Orthorhombic Mo2Pt3Ag3 from first principles

Mo2Pt3Ag3 was built from Mo2Ru3Ag3 (Amm2; itself made from WRu3 by substitution) by replacing Ru by Pt.

How was it computed?
The geometry is from r2SCAN (our DFT code, 500 eV cutoff) under symmetry constraints. Single-point runs followed with the hybrid HSE06 (our DFT code). Values from PBEsol (our DFT code) and the machine-learned potential MACE-MPA-0 follow a separate relaxation.

Computing times, on virtual CPUs of a shared AMD EPYC server
Method | k-points | One run
r2SCAN (our DFT code) | 9×8×8 | 3.6 min on 1 CPU
PBEsol (our DFT code) | 9×8×8 | 1.9 min on 1 CPU
MVS (VASP) | 9×8×8 | not given
r2SCAN+SOC (our DFT code) | 9×8×8 | 3.8 min on 2 CPUs
HSE06 (our DFT code) | 7×7×7 | 2.4 min on 8 CPUs
MACE-MPA-0 | n/a | under 1 s on 1 CPU
One run is the wall time to compute the 8-atom cell from scratch, at fixed geometry with those k-points, plus any analysis of its bands, orbitals and charges, which differs between methods.

HSE06 tends to make a metal's bands too wide and its moments too large, so a GGA is often nearer to measurement. The density of states is a broadened average over interpolated bands, and can be 20% or more from the value at the Fermi level itself.

Where are the atoms?
The crystal is orthorhombic (Amm2). Its primitive cell in POSCAR format:
Mo2Pt3Ag3
1.0
4.5511 0 0
0 2.816 4.9964
0 -2.816 4.9964
Mo Pt Ag
2 3 3
Direct
0 0.3421 0.3421
0.5 0.6855 0.6855
0.5 0.6521 0.1784
0.5 0.1784 0.6521
0 0.818 0.818
0.5 0.1597 0.1597
0 0.3257 0.8385
0 0.8385 0.3257

What does the calculation predict?
Property | r2SCAN | HSE06 | PBEsol | MACE-MPA-0
Formation energy (eV/atom) | 0.242 | n/a | 0.211 | 0.186
Volume per atom (Å³) | 16.01 | n/a | 15.61 | 16.35
Bulk modulus (GPa) | n/a | n/a | 205 | 136
Density of states at E_F (states/eV per atom) | 0.93 | 0.54 | 1.11 | n/a
Shear modulus (GPa) | n/a | n/a | 56 | 47
Debye temperature from elasticity (K) | n/a | n/a | 263 | 241

It has no band gap in r2SCAN, and the states at the Fermi level are mainly Mo d and Pt d. It has none in HSE06 either.

What is known of its stability?
At 0 K, r2SCAN finds no imaginary vibration in a supercell of 96 atoms. In r2SCAN it is unstable against its elements.